Computed properties of CdSiCTe (R3m)

The starting structure is that of GaAs (F-43m), with Ga replaced by equal parts of Cd and Si and As replaced by equal parts of C and Te in one ordered arrangement.

Structure relaxed by r2SCAN in the program VASP. Also run on that structure: LDA (GPAW). Relaxed separately: PBEsol (VASP) and the machine-learned potential PET-OMat-S.

Computing times, on virtual CPUs of a shared Intel Xeon server
Method | k-points | One run
r2SCAN (VASP) | 12×12×12 | not given
r2SCAN (GPAW) | 12×12×12 | 5.6 min on 8 CPUs
PBEsol (VASP) | 12×12×12 | not given
LDA (GPAW) | 12×12×12 | 5 min on 2 CPUs
PET-OMat-S | n/a | under 1 s on 1 CPU
One run is the wall time to compute the 4-atom cell from scratch, at fixed geometry with those k-points, plus any analysis of its bands, orbitals and charges, which differs between methods.

The formation energy's elemental references include diamond-cubic C. The Fermi velocity is from interpolated bands, which at times puts it 10 to 20% too low. The density of states is a broadened average over interpolated bands, and can be 20% or more from the value at the Fermi level itself.

data_CdSiCTe
_symmetry_space_group_name_H-M 'R3m'
_symmetry_Int_Tables_number 160
_cell_length_a 3.93
_cell_length_b 3.93
_cell_length_c 20.196
_cell_angle_alpha 90
_cell_angle_beta 90
_cell_angle_gamma 120
loop_
_atom_site_label
_atom_site_fract_x
_atom_site_fract_y
_atom_site_fract_z
C1 0 0 0.6187
Si1 0 0 0.5328
Cd1 0 0 0.97
Te1 0 0 0.1284

At 0 K, PBEsol finds no imaginary vibration at the zone centre. In r2SCAN it is unstable against its elements.

Property | Method and value
Formation energy (eV/atom) | r2SCAN gives 0.572, PBEsol gives 0.641, PET-OMat-S gives 0.597
Volume per atom (Å³) | r2SCAN gives 22.51, PBEsol gives 21.75, PET-OMat-S gives 22.81
Bulk modulus (GPa) | PET-OMat-S gives 44
Density of states at E_F (states/eV per atom) | r2SCAN gives 0.12, PBEsol gives 0.19, LDA gives 0.18
Highest phonon at Γ (cm⁻¹) | PBEsol gives 865, PET-OMat-S gives 863
Mean Fermi velocity (10⁵ m/s) | PBEsol gives 3.4, LDA gives 3.2

It has no band gap in r2SCAN.